Relaxed structures: Ti4CoRh

In Ti4CoRh, a fraction x of the Co atoms was replaced by Fe. Every composition used one cell of 12 atoms with 2 of these sites, and the atoms and the lattice relaxed.

Ti4CoRh (P4/mmm), relaxed in SOGGA11 (VASP):
{"group": "P4/mmm", "cell": {"a": 3.066, "c": 9.873}, "sites": [["Co", "1a", 0, 0, 0], ["Rh", "1d", 0.5, 0.5, 0.5], ["Ti", "2g", 0, 0, 0.3372], ["Ti", "2h", 0.5, 0.5, 0.153]]}

Ti8FeCoRh2 (I4/mmm), relaxed in PBEsol (VASP):
{"group": "I4/mmm", "cell": {"a": 4.228, "c": 19.12}, "sites": [["Co", "2b", 0, 0, 0.5], ["Fe", "2a", 0, 0, 0], ["Rh", "4d", 0, 0.5, 0.25], ["Ti", "4e", 0, 0, 0.1671], ["Ti", "4e", 0, 0, 0.3329], ["Ti", "8g", 0, 0.5, 0.0757]]}

Ti8FeCoRh2 (I4/mmm), relaxed in SOGGA11 (VASP):
{"group": "I4/mmm", "cell": {"a": 4.337, "c": 19.72}, "sites": [["Co", "2b", 0, 0, 0.5], ["Fe", "2a", 0, 0, 0], ["Rh", "4d", 0, 0.5, 0.25], ["Ti", "4e", 0, 0, 0.1687], ["Ti", "4e", 0, 0, 0.3312], ["Ti", "8g", 0, 0.5, 0.0761]]}

Ti4FeRh (P4/mmm), relaxed in PBEsol (VASP):
{"group": "P4/mmm", "cell": {"a": 2.992, "c": 9.534}, "sites": [["Fe", "1a", 0, 0, 0], ["Rh", "1d", 0.5, 0.5, 0.5], ["Ti", "2g", 0, 0, 0.3344], ["Ti", "2h", 0.5, 0.5, 0.1498]]}

Ti4FeRh (P4/mmm), relaxed in SOGGA11 (VASP):
{"group": "P4/mmm", "cell": {"a": 3.072, "c": 9.824}, "sites": [["Fe", "1a", 0, 0, 0], ["Rh", "1d", 0.5, 0.5, 0.5], ["Ti", "2g", 0, 0, 0.3377], ["Ti", "2h", 0.5, 0.5, 0.1506]]}
